Relaxed structures: Li2TaSbO6

Films of Li2TaSbO6 with (11-20) faces were cut to different thicknesses. Each has the bulk's composition, and bare surfaces. Indices refer to the conventional cell of the ordered crystal (R-3). The in-plane lattice was held at the bulk's, and all atoms relaxed.

The (11-20) surface of Li2TaSbO6 (R-3), 5.2 Å film, relaxed in PBEsol (VASP):
20
Lattice="7.5054 -0.0001 0 -0.3767 5.4256 0 0 0 17.562" pbc="T T F"
O 4.171 4.274 6.41
Li 5.881 0.245 6.644
O 0.239 0.954 6.561
Li 1.436 5.319 7.003
O 1.739 3.306 7.31
O 5.512 2.105 7.545
Ta 3.728 3.018 7.611
Sb 0.006 2.388 7.768
O 3.115 1.033 8.034
O 6.92 4.242 8.289
O 3.774 3.896 9.273
O 0.449 1.68 9.528
Sb 3.558 0.325 9.795
O 5.558 0.608 10.017
Ta 6.965 5.121 9.951
O 1.449 4.833 10.252
Li 1.751 2.82 10.559
Li 5.189 2.468 10.918
O 3.325 1.759 11.001
O 6.522 3.865 11.152

The (11-20) surface of Li2TaSbO6 (R-3), 7.8 Å film, relaxed in PBEsol (VASP):
30
Lattice="7.5054 -0.0001 0 -0.3767 5.4256 0 0 0 20.1482" pbc="T T F"
O 7.066 1.158 6.38
O 4.01 4.289 6.657
O 1.728 2.935 6.901
Li 5.619 0.188 7.229
Li 1.697 5.12 7.282
Sb -0.112 2.577 7.542
Ta 3.544 2.865 7.663
O 5.457 2.544 8.087
O 3.227 0.906 8.36
O 0.089 4.418 8.368
O 0.373 1.745 9.244
O 3.011 3.661 9.27
O 5.644 0.08 9.461
Li 5.728 2.328 9.967
Ta 0 0 10.074
Sb 3.753 0 10.074
Li 1.4 3.097 10.181
O 1.485 5.346 10.688
O 4.118 1.765 10.878
O 6.756 3.68 10.904
O 7.04 1.007 11.78
O 3.901 4.519 11.789
O 1.672 2.881 12.061
Ta 3.585 2.561 12.485
Sb 7.24 2.848 12.606
Li 5.432 0.306 12.866
Li 1.509 5.237 12.919
O 5.401 2.49 13.247
O 3.118 1.137 13.491
O 0.062 4.268 13.768

The (11-20) surface of Li2TaSbO6 (R-3), 10.3 Å film, relaxed in PBEsol (VASP):
40
Lattice="7.5054 -0.0001 0 -0.3767 5.4256 0 0 0 22.7343" pbc="T T F"
O 7.431 0.911 6.569
O 4.172 4.311 6.585
O 1.733 3.041 6.865
Li 5.714 0.22 7.223
Li 1.228 5.377 7.218
Sb -0.035 2.48 7.605
Ta 3.558 2.959 7.586
O 5.491 2.382 7.928
O 3.157 1 8.288
O 0.043 4.292 8.465
O 3.088 3.746 9.211
O 0.38 1.678 9.33
O 5.633 0.052 9.436
Sb 3.718 0.142 9.972
Li 5.777 2.314 10.015
Ta 7.075 5.297 10.132
Li 1.49 3.042 10.19
O 1.491 5.328 10.652
O 4.133 1.8 10.975
O 6.836 3.615 11.077
O 3.857 4.523 11.658
O 6.937 0.912 11.76
O 1.697 2.811 12.082
Li 1.697 5.096 12.544
Ta 3.618 2.841 12.603
Li 5.292 0.398 12.719
Sb -0.153 2.57 12.762
O 5.437 2.661 13.298
O 3.184 1.034 13.404
O 0.099 4.393 13.524
O 3.145 3.846 14.27
O 0.408 1.713 14.446
O 5.578 0.33 14.807
Sb 3.599 0.232 15.129
Ta 7.135 5.179 15.148
Li 5.355 2.493 15.511
Li 1.96 2.761 15.516
O 1.455 5.097 15.869
O 6.521 3.827 16.149
O 3.639 1.802 16.165
